Relaxed structures: HfZr2TiSi4

Biaxial strain was applied to HfZr2TiSi4 in the (100) plane. Positive strain is tensile. Indices refer to the conventional cell of the ordered crystal (Pm). The atoms and the rest of the lattice relaxed, so that the only stress is the imposed one.

HfZr2TiSi4 (Pm), +0.8% biaxial strain in the (100) plane, relaxed in PBEsol (GPAW):
{"group": "Pm", "cell": {"a": 5.174, "b": 3.765, "c": 6.865, "beta": 90.5}, "sites": [["Hf", "1b", 0.3707, 0.5, 0.3226], ["Si", "1a", 0.1359, 0, 0.5375], ["Si", "1a", 0.3587, 0, 0.0467], ["Si", "1b", 0.6475, 0.5, 0.9682], ["Si", "1b", 0.8587, 0.5, 0.4464], ["Ti", "1a", 0.874, 0, 0.178], ["Zr", "1a", 0.6267, 0, 0.6771], ["Zr", "1b", 0.1278, 0.5, 0.8235]]}

HfZr2TiSi4 (Pm), +1.6% biaxial strain in the (100) plane, relaxed in PBEsol (GPAW):
{"group": "Pm", "cell": {"a": 5.153, "b": 3.795, "c": 6.92, "beta": 90.51}, "sites": [["Hf", "1b", 0.3698, 0.5, 0.321], ["Si", "1a", 0.1368, 0, 0.5369], ["Si", "1a", 0.3578, 0, 0.0464], ["Si", "1b", 0.6481, 0.5, 0.9685], ["Si", "1b", 0.858, 0.5, 0.4474], ["Ti", "1a", 0.873, 0, 0.1793], ["Zr", "1a", 0.6274, 0, 0.6784], ["Zr", "1b", 0.129, 0.5, 0.822]]}

HfZr2TiSi4 (Pm), +2.4% biaxial strain in the (100) plane, relaxed in PBEsol (GPAW):
{"group": "Pm", "cell": {"a": 5.131, "b": 3.825, "c": 6.974, "beta": 90.51}, "sites": [["Hf", "1b", 0.3689, 0.5, 0.3195], ["Si", "1a", 0.1377, 0, 0.5362], ["Si", "1a", 0.3569, 0, 0.046], ["Si", "1b", 0.6488, 0.5, 0.9689], ["Si", "1b", 0.8574, 0.5, 0.4484], ["Ti", "1a", 0.8721, 0, 0.1807], ["Zr", "1a", 0.6282, 0, 0.6798], ["Zr", "1b", 0.13, 0.5, 0.8205]]}

HfZr2TiSi4 (Pm), +2.4% biaxial strain in the (100) plane, other dimensions held, relaxed in PBEsol (GPAW):
{"group": "Pm", "cell": {"a": 5.195, "b": 3.825, "c": 6.974, "beta": 90.52}, "sites": [["Hf", "1b", 0.3698, 0.5, 0.321], ["Si", "1a", 0.1371, 0, 0.5371], ["Si", "1a", 0.3577, 0, 0.0465], ["Si", "1b", 0.648, 0.5, 0.9681], ["Si", "1b", 0.858, 0.5, 0.4474], ["Ti", "1a", 0.8728, 0, 0.1795], ["Zr", "1a", 0.6275, 0, 0.6784], ["Zr", "1b", 0.1291, 0.5, 0.822]]}
